Relaxed structures: BiSb3Te6

One point defect at a time was put into BiSb3Te6: Sb vacancy (site 3 of 3); Te vacancy (site 4 of 6). The perfect cell has 30 atoms. Its lattice was held, and the atoms relaxed.

A neutral Sb vacancy (site 3 of 3) in BiSb3Te6 (P1), 30-atom cell, relaxed in PBE+D3(BJ) (VASP):
29
Lattice="0.8641 -4.3 -7.4066 10.0575 2.15 -0.0658 -0.8641 -8.6 7.4066" pbc="T T T"
Sb 8.608 -2.156 -5.263
Te 4.271 -4.288 -4.379
Te 10.456 -4.242 -3.765
Te 10.426 -0.078 -3.698
Te 6.703 -6.459 -2.991
Te 6.665 -2.167 -2.975
Sb 2.306 -8.498 -2.23
Sb 8.18 -8.584 -1.568
Sb 8.215 -4.323 -1.501
Sb 8.129 -0.019 -1.497
Te 3.796 -10.725 -0.86
Te 3.789 -6.377 -0.917
Te 3.868 -2.175 -0.872
Te 10.018 -6.462 -0.109
Te 9.999 -2.143 -0.13
Te 6.209 -8.578 0.733
Te 6.294 -4.313 0.771
Te 6.131 -0.031 0.754
Bi 1.845 -6.425 1.38
Bi 1.893 -2.079 1.459
Bi 1.836 -10.829 1.554
Sb 7.921 -6.52 2.234
Sb 7.956 -2.102 2.151
Te 3.424 -4.281 2.938
Te 3.395 -8.599 2.959
Te 9.58 -4.305 3.647
Te 5.834 -6.459 4.413
Sb 1.471 -8.665 5.22
Te 9.124 -6.467 7.304

A neutral Te vacancy (site 4 of 6) in BiSb3Te6 (P1), 30-atom cell, relaxed in PBE+D3(BJ) (VASP):
29
Lattice="0.8641 -4.3 -7.4066 10.0575 2.15 -0.0658 -0.8641 -8.6 7.4066" pbc="T T T"
Sb 8.581 -2.134 -5.195
Te 4.219 -4.347 -4.485
Te 0.519 -6.414 -3.776
Te 6.753 -6.428 -2.952
Te 6.676 -2.153 -2.885
Sb 2.274 -8.639 -2.29
Sb 2.117 -4.437 -2.339
Sb 8.351 -4.28 -1.592
Sb 8.207 -8.569 -1.515
Sb 8.188 0.032 -1.487
Te 3.778 -6.46 -0.88
Te 3.787 -10.787 -0.831
Te 10.046 -6.437 -0.094
Te 10.034 -2.123 -0.068
Te 9.982 -10.72 -0.006
Te 6.3 -4.272 0.673
Te 6.211 -8.573 0.769
Te 6.237 -0.031 0.772
Bi 2.026 -2.033 1.016
Bi 1.83 -10.695 1.546
Bi 1.835 -6.45 1.517
Sb 7.817 -6.459 2.165
Sb 7.837 -2.265 2.151
Te 3.386 -4.21 2.874
Te 3.365 -8.599 3.115
Te 9.557 -8.584 3.685
Te 9.602 -4.344 3.693
Te 5.839 -6.4 4.445
Sb 1.359 -8.737 5.412
